Relaxed structures: LiYSe2

The amount of Zr in LiYSe2 was varied, by putting it in place of one Y atom in cells of 28 and 16 atoms. In each cell the atoms and the lattice relaxed.

LiYSe2 (R-3m), relaxed in r2SCAN (VASP):
{"group": "R-3m", "cell": {"a": 4.057, "c": 19.434}, "sites": [["Li", "3b", 0, 0, 0.5], ["Se", "6c", 0, 0, 0.2491], ["Y", "3a", 0, 0, 0]]}

Zr substituting for Y in LiYSe2 (R-3m), 14.3% Zr, relaxed in r2SCAN (VASP):
{"group": "R-3", "cell": {"a": 10.63, "c": 19.405}, "sites": [["Li", "3b", 0, 0, 0.5], ["Li", "18f", 0.0509, 0.8147, 0.1665], ["Se", "6c", 0, 0, 0.2488], ["Se", "18f", 0.0466, 0.818, 0.9168], ["Se", "18f", 0.0485, 0.8089, 0.4188], ["Y", "18f", 0.0488, 0.8093, 0.666], ["Zr", "3a", 0, 0, 0]]}

Zr substituting for Y in LiYSe2 (R-3m), 14.3% Zr, relaxed in PBEsol (GPAW):
{"group": "R-3", "cell": {"a": 10.495, "c": 19.153}, "sites": [["Li", "3b", 0, 0, 0.5], ["Li", "18f", 0.049, 0.2389, 0.1673], ["Se", "6c", 0, 0, 0.2478], ["Se", "18f", 0.0462, 0.2283, 0.9159], ["Se", "18f", 0.0484, 0.2394, 0.4195], ["Y", "18f", 0.0488, 0.2394, 0.6662], ["Zr", "3a", 0, 0, 0]]}

Zr substituting for Y in LiYSe2 (R-3m), 25% Zr, spin-polarized, relaxed in r2SCAN (VASP):
{"group": "R-3m", "cell": {"a": 7.98, "c": 19.428}, "sites": [["Li", "3b", 0, 0, 0.5], ["Li", "9d", 0, 0.5, 0.5], ["Se", "6c", 0, 0, 0.2478], ["Se", "18h", 0.0107, 0.5053, 0.7505], ["Y", "9e", 0, 0.5, 0], ["Zr", "3a", 0, 0, 0]]}

Zr substituting for Y in LiYSe2 (R-3m), 25% Zr, spin-polarized, relaxed in PBEsol (GPAW):
{"group": "R-3m", "cell": {"a": 7.868, "c": 19.218}, "sites": [["Li", "3b", 0, 0, 0.5], ["Li", "9d", 0, 0.5, 0.5], ["Se", "6c", 0, 0, 0.2469], ["Se", "18h", 0.0112, 0.5056, 0.7512], ["Y", "9e", 0, 0.5, 0], ["Zr", "3a", 0, 0, 0]]}
